Crystal record: Ti2AgCuAl2 (P-6m2)

This crystal was derived from Ti2PtCuAl2 (P-6m2) by replacing Pt by Ag.

Method
The geometry is from r2SCAN (our DFT code, 500 eV cutoff) under symmetry constraints. Values from the hybrid HSE06 (our DFT code) follow a separate relaxation.

Computing times, on virtual CPUs of a shared AMD EPYC server
Method | k-points | One run
r2SCAN (our DFT code) | 10×10×7 | 37 s on 1 CPU
TM (VASP) | 10×10×7 | not given
r2SCAN+SOC (our DFT code) | 10×10×7 | 1.9 min on 1 CPU
HSE06 (our DFT code) | 8×8×6 | 84 s on 4 CPUs
HSEsol+SOC (our DFT code) | 8×8×6 | 3.6 min on 16 CPUs
One run is the wall time to compute the 6-atom cell from scratch, at fixed geometry with those k-points, plus any analysis of its bands, orbitals and charges, which differs between methods.

The plasma energy is the unscreened one, from the bands' slopes on the Fermi surface, which was sampled on a fine grid of its own, and not on the k-mesh. It is not the plasmon's energy, which is shifted by transitions between bands. Among metals that have been measured, Drude fits to optical data mostly come within 10% of such values for simple and noble metals. They are up to about 40% lower for transition metals and their compounds, and lower still for strongly correlated ones. The mean over directions is a root mean square, and can be far from the value in any one direction: here the values in the basal plane and along c differ by a factor of up to 2.2. The product ρλ of resistivity and mean free path follows from the Fermi surface alone, which was sampled on a fine grid of its own, and not on the k-mesh. It assumes one mean free path λ for all electrons, and gives neither ρ nor λ by itself. The smaller it is, the less resistivity a thin film's or wire's surfaces add. As a guide to real films it is rough: among metals that have been measured, fits to resistivity against thickness match it for some, and are larger for most, at times tenfold. The mean over directions is a harmonic one, and can be far from the value in any one direction: here the values in the basal plane and along c differ by a factor of up to 4.6. HSE06 tends to make a metal's bands too wide and its moments too large, so a GGA is often nearer to measurement.

Properties
Property | Method and value
Formation energy (eV/atom) | r2SCAN gives −0.229, HSE06 gives −0.198
Volume per atom (Å³) | r2SCAN gives 15.55, HSE06 gives 15.64
Drude plasma energy (mean over directions), in eV | r2SCAN gives 3.81
Resistivity times mean free path, ρλ (mean over directions), in 10⁻¹⁶ Ω m² | r2SCAN gives 10.3

It has no band gap in r2SCAN, and the states at the Fermi level are mainly Ti d. It has none in HSE06 or HSEsol+SOC either. The force field EAM disagrees on the volume per atom, giving 17.12 Å³.

Stability
At 0 K, PBEsol in our DFT code finds no imaginary vibration in a supercell of 192 atoms.

Structure
The crystal is hexagonal, P-6m2 (No. 187), with a = 4.349 Å, c = 5.698 Å. Its sites are Al 1d (1/3, 2/3, 1/2), 1e (2/3, 1/3, 0); Ti 2g (0, 0, 0.258); Cu 1f (2/3, 1/3, 1/2); Ag 1c (1/3, 2/3, 0).